Relaxed structures: Sn6SiO8

The amount of Ge in Sn6SiO8 was varied, by putting it in place of one Sn atom in cells of 60 and 15 atoms. In each cell the atoms and the lattice relaxed.

Sn6SiO8 (F-43m), relaxed in AM05 (VASP):
{"group": "F-43m", "cell": {"a": 10.347}, "sites": [["O", "16e", 0.1052, 0.1052, 0.1052], ["O", "16e", 0.1574, 0.1574, 0.8426], ["Si", "4d", 0.25, 0.25, 0.75], ["Sn", "24f", 0, 0, 0.2421]]}

Sn6SiO8 (F-43m), relaxed in LAK (VASP):
{"group": "F-43m", "cell": {"a": 10.487}, "sites": [["O", "16e", 0.102, 0.102, 0.102], ["O", "16e", 0.1589, 0.1589, 0.8411], ["Si", "4d", 0.25, 0.25, 0.75], ["Sn", "24f", 0, 0, 0.2399]]}

Sn6SiO8 (F-43m), relaxed in HISS (our DFT code):
{"group": "F-43m", "cell": {"a": 10.325}, "sites": [["O", "16e", 0.1023, 0.1023, 0.1023], ["O", "16e", 0.1582, 0.1582, 0.8418], ["Si", "4d", 0.25, 0.25, 0.75], ["Sn", "24f", 0, 0, 0.2399]]}

Ge substituting for Sn in Sn6SiO8 (F-43m), 4.17% Ge, relaxed in HSE06 (our DFT code) (doubtful: the cells may differ in a second way, such as a distortion that only some of them made, so their differences needn't come from the stated change):
{"group": "Cmm2", "cell": {"a": 14.726, "b": 14.737, "c": 10.464}, "sites": [["Ge", "2b", 0, 0.5, 0.7889], ["O", "4d", 0.1032, 0.5, 0.1124], ["O", "4d", 0.1032, 0, 0.0933], ["O", "4d", 0.1573, 0.5, 0.8578], ["O", "4d", 0.1603, 0, 0.8361], ["O", "4e", 0, 0.1022, 0.8877], ["O", "4e", 0, 0.1563, 0.144], ["O", "4e", 0, 0.3394, 0.1619], ["O", "4e", 0, 0.4039, 0.9046], ["O", "8f", 0.0912, 0.2375, 0.3335], ["O", "8f", 0.1471, 0.2503, 0.6002], ["O", "8f", 0.237, 0.4088, 0.6666], ["O", "8f", 0.25, 0.3527, 0.4001], ["Si", "4d", 0.2435, 0.5, 0.7567], ["Si", "4e", 0, 0.2439, 0.2427], ["Sn", "2a", 0, 0, 0.2272], ["Sn", "2a", 0, 0, 0.7504], ["Sn", "2b", 0, 0.5, 0.2487], ["Sn", "4c", 0.25, 0.25, 0.2625], ["Sn", "4c", 0.25, 0.25, 0.7375], ["Sn", "8f", 0.1195, 0.1198, 0.9907], ["Sn", "8f", 0.1208, 0.3818, 0.0067], ["Sn", "8f", 0.1223, 0.1375, 0.4851], ["Sn", "8f", 0.1365, 0.3778, 0.5147]]}

Ge substituting for Sn in Sn6SiO8 (F-43m), 4.17% Ge, relaxed in PBEsol (our DFT code) (doubtful: the cells may differ in a second way, such as a distortion that only some of them made, so their differences needn't come from the stated change):
{"group": "Cmm2", "cell": {"a": 14.537, "b": 14.558, "c": 10.279}, "sites": [["Ge", "2b", 0, 0.5, 0.7782], ["O", "4d", 0.1062, 0, 0.1021], ["O", "4d", 0.1068, 0.5, 0.1108], ["O", "4d", 0.1565, 0.5, 0.849], ["O", "4d", 0.1577, 0, 0.8393], ["O", "4e", 0, 0.1058, 0.8896], ["O", "4e", 0, 0.1566, 0.1512], ["O", "4e", 0, 0.3425, 0.1585], ["O", "4e", 0, 0.4011, 0.8963], ["O", "8f", 0.0928, 0.2454, 0.3405], ["O", "8f", 0.1438, 0.2497, 0.6055], ["O", "8f", 0.2447, 0.4072, 0.6587], ["O", "8f", 0.2494, 0.3558, 0.3948], ["Si", "4d", 0.2471, 0.5, 0.7513], ["Si", "4e", 0, 0.2479, 0.2476], ["Sn", "2a", 0, 0, 0.2385], ["Sn", "2a", 0, 0, 0.7517], ["Sn", "2b", 0, 0.5, 0.2479], ["Sn", "4c", 0.25, 0.25, 0.2572], ["Sn", "4c", 0.25, 0.25, 0.7429], ["Sn", "8f", 0.1215, 0.1216, 0.9959], ["Sn", "8f", 0.1224, 0.3797, 0.0022], ["Sn", "8f", 0.1257, 0.1312, 0.494], ["Sn", "8f", 0.1303, 0.3748, 0.5064]]}

Ge substituting for Sn in Sn6SiO8 (F-43m), 4.17% Ge, relaxed in r2SCAN (our DFT code) (doubtful: the cells may differ in a second way, such as a distortion that only some of them made, so their differences needn't come from the stated change):
{"group": "Cmm2", "cell": {"a": 14.673, "b": 14.686, "c": 10.422}, "sites": [["Ge", "2b", 0, 0.5, 0.7864], ["O", "4d", 0.1038, 0, 0.0948], ["O", "4d", 0.1039, 0.5, 0.1119], ["O", "4d", 0.1576, 0.5, 0.8566], ["O", "4d", 0.1593, 0, 0.8362], ["O", "4e", 0, 0.1029, 0.8882], ["O", "4e", 0, 0.1565, 0.1451], ["O", "4e", 0, 0.3404, 0.1613], ["O", "4e", 0, 0.4036, 0.9028], ["O", "8f", 0.0916, 0.2391, 0.3349], ["O", "8f", 0.1465, 0.25, 0.6012], ["O", "8f", 0.2384, 0.4084, 0.6648], ["O", "8f", 0.2496, 0.3532, 0.3993], ["Si", "4d", 0.2444, 0.5, 0.7555], ["Si", "4e", 0, 0.2448, 0.2437], ["Sn", "2a", 0, 0, 0.2296], ["Sn", "2a", 0, 0, 0.7503], ["Sn", "2b", 0, 0.5, 0.2488], ["Sn", "4c", 0.25, 0.25, 0.2613], ["Sn", "4c", 0.25, 0.25, 0.739], ["Sn", "8f", 0.1201, 0.1205, 0.9917], ["Sn", "8f", 0.1214, 0.3812, 0.0057], ["Sn", "8f", 0.1227, 0.1361, 0.4867], ["Sn", "8f", 0.1352, 0.3776, 0.5137]]}

Ge substituting for Sn in Sn6SiO8 (F-43m), 4.17% Ge, relaxed in HISS (our DFT code) (doubtful: the cells may differ in a second way, such as a distortion that only some of them made, so their differences needn't come from the stated change):
{"group": "Cmm2", "cell": {"a": 14.655, "b": 14.667, "c": 10.399}, "sites": [["Ge", "2b", 0, 0.5, 0.789], ["O", "4d", 0.1021, 0.5, 0.1116], ["O", "4d", 0.1022, 0, 0.0923], ["O", "4d", 0.1574, 0.5, 0.8583], ["O", "4d", 0.1603, 0, 0.8357], ["O", "4e", 0, 0.1012, 0.8883], ["O", "4e", 0, 0.1562, 0.1438], ["O", "4e", 0, 0.3393, 0.1619], ["O", "4e", 0, 0.4048, 0.9053], ["O", "8f", 0.0912, 0.237, 0.3335], ["O", "8f", 0.148, 0.2502, 0.5995], ["O", "8f", 0.2362, 0.4088, 0.6664], ["O", "8f", 0.2499, 0.3518, 0.4009], ["Si", "4d", 0.2434, 0.5, 0.7567], ["Si", "4e", 0, 0.2438, 0.2426], ["Sn", "2a", 0, 0, 0.227], ["Sn", "2a", 0, 0, 0.75], ["Sn", "2b", 0, 0.5, 0.249], ["Sn", "4c", 0.25, 0.25, 0.2627], ["Sn", "4c", 0.25, 0.25, 0.7376], ["Sn", "8f", 0.1192, 0.1198, 0.9906], ["Sn", "8f", 0.1207, 0.382, 0.0067], ["Sn", "8f", 0.1225, 0.1376, 0.4852], ["Sn", "8f", 0.1367, 0.3777, 0.515]]}

Ge substituting for Sn in Sn6SiO8 (F-43m), 16.7% Ge, relaxed in HSE06 (our DFT code):
{"group": "Imm2", "cell": {"a": 7.333, "b": 7.335, "c": 10.168}, "sites": [["Ge", "2a", 0, 0, 0.2272], ["O", "4c", 0.1831, 0.5, 0.6578], ["O", "4c", 0.2094, 0, 0.894], ["O", "4d", 0, 0.1927, 0.1072], ["O", "4d", 0, 0.3157, 0.8447], ["Si", "2b", 0, 0.5, 0.7518], ["Sn", "2a", 0, 0, 0.7561], ["Sn", "8e", 0.2422, 0.2381, 0.0018]]}

Ge substituting for Sn in Sn6SiO8 (F-43m), 16.7% Ge, relaxed in PBEsol (our DFT code):
{"group": "Imm2", "cell": {"a": 7.242, "b": 7.275, "c": 10.114}, "sites": [["Ge", "2a", 0, 0, 0.2292], ["O", "4c", 0.1862, 0.5, 0.6581], ["O", "4c", 0.2158, 0, 0.8914], ["O", "4d", 0, 0.1979, 0.109], ["O", "4d", 0, 0.3136, 0.8462], ["Si", "2b", 0, 0.5, 0.7525], ["Sn", "2a", 0, 0, 0.7537], ["Sn", "8e", 0.2457, 0.2414, 0.0013]]}

Ge substituting for Sn in Sn6SiO8 (F-43m), 16.7% Ge, relaxed in r2SCAN (our DFT code):
{"group": "Imm2", "cell": {"a": 7.323, "b": 7.329, "c": 10.126}, "sites": [["Ge", "2a", 0, 0, 0.2285], ["O", "4c", 0.1835, 0.5, 0.6577], ["O", "4c", 0.2102, 0, 0.8932], ["O", "4d", 0, 0.1929, 0.1078], ["O", "4d", 0, 0.3152, 0.8451], ["Si", "2b", 0, 0.5, 0.752], ["Sn", "2a", 0, 0, 0.7546], ["Sn", "8e", 0.2428, 0.2388, 0.0018]]}

Ge substituting for Sn in Sn6SiO8 (F-43m), 16.7% Ge, relaxed in AM05 (VASP):
{"group": "Imm2", "cell": {"a": 7.288, "b": 7.308, "c": 10.177}, "sites": [["Ge", "2a", 0, 0, 0.2278], ["O", "4c", 0.1854, 0.5, 0.658], ["O", "4c", 0.2143, 0, 0.8923], ["O", "4d", 0, 0.1964, 0.1083], ["O", "4d", 0, 0.3142, 0.8457], ["Si", "2b", 0, 0.5, 0.7522], ["Sn", "2a", 0, 0, 0.7551], ["Sn", "8e", 0.2446, 0.2405, 0.0016]]}

Ge substituting for Sn in Sn6SiO8 (F-43m), 16.7% Ge, relaxed in LAK (VASP):
{"group": "Imm2", "cell": {"a": 7.417, "b": 7.427, "c": 10.235}, "sites": [["Ge", "2a", 0, 0, 0.771], ["O", "4c", 0.1829, 0.5, 0.6562], ["O", "4c", 0.1917, 0, 0.8932], ["O", "4d", 0, 0.206, 0.1049], ["O", "4d", 0, 0.3187, 0.8423], ["Si", "2b", 0, 0.5, 0.7486], ["Sn", "2a", 0, 0, 0.2444], ["Sn", "8e", 0.2377, 0.2413, 0.9982]]}

Ge substituting for Sn in Sn6SiO8 (F-43m), 16.7% Ge, relaxed in HISS (our DFT code):
{"group": "Imm2", "cell": {"a": 7.301, "b": 7.301, "c": 10.102}, "sites": [["Ge", "2a", 0, 0, 0.2274], ["O", "4c", 0.1829, 0.5, 0.6575], ["O", "4c", 0.2074, 0, 0.8949], ["O", "4d", 0, 0.1911, 0.1066], ["O", "4d", 0, 0.3157, 0.8446], ["Si", "2b", 0, 0.5, 0.7517], ["Sn", "2a", 0, 0, 0.756], ["Sn", "8e", 0.2417, 0.2377, 0.0019]]}
